Tetragonal Pb2ZnSSe2 from first principles

Pb2ZnSSe2 was built from Pb2CdSSe2 (I4mm; itself made from PbSe by substitution) by replacing Cd by Zn.

r2SCAN: meta-GGA DFT (VASP), gave the structure
HSE06: hybrid DFT (VASP), at the r2SCAN geometry
PBEsol: plane-wave DFT (VASP), relaxed for itself
PET-OMAD-S: machine-learned potential, relaxed for itself

Computing times, on virtual CPUs of a shared Intel Xeon server
Method | k-points | One run
r2SCAN (VASP) | 9×9×9 | 4.9 min on 2 CPUs
PBEsol (VASP) | 9×9×9 | 2.2 min on 1 CPU
HSE06 (VASP) | 8×8×8 | 18 min on 16 CPUs
PET-OMAD-S | n/a | under 1 s on 1 CPU
One run is the wall time to compute the 6-atom cell from scratch, at fixed geometry with those k-points, plus any analysis of its bands, orbitals and charges, which differs between methods. HSE06 (VASP) takes its exact exchange from every second k-point along each axis.

A machine-learned potential finds that this structure, once disturbed, distorts and gains at least 71 meV per atom. Spin-orbit coupling is left out of the properties listed below, though the crystal holds Pb. The formation energy's elemental references include the S8 molecule. The density of states is a broadened average over interpolated bands, and can be 20% or more from the value at the Fermi level itself.

{"space_group": "I4mm (No. 107)", "abc_angstrom": [4.222, 4.222, 17.33], "angles": [90, 90, 90], "sites": [["S", "2a", 0, 0, 0.5269], ["Se", "2a", 0, 0, 0.1673], ["Se", "2a", 0, 0, 0.8056], ["Zn", "2a", 0, 0, 0.6622], ["Pb", "2a", 0, 0, 0.008], ["Pb", "2a", 0, 0, 0.33]]}

Band gap (eV): r2SCAN gives 0.13, HSE06 gives 0.46, PBEsol gives 0.00
Formation energy (eV/atom): r2SCAN gives −0.578, PBEsol gives −0.442, PET-OMAD-S gives −0.448
Volume per atom (Å³): r2SCAN gives 25.75, PBEsol gives 24.59, PET-OMAD-S gives 24.44
Density of states at E_F (states/eV per atom): PBEsol gives 0.16

At 0 K, PET-OMAD-S finds it unstable, with imaginary vibration at the zone centre (down to 106i cm⁻¹).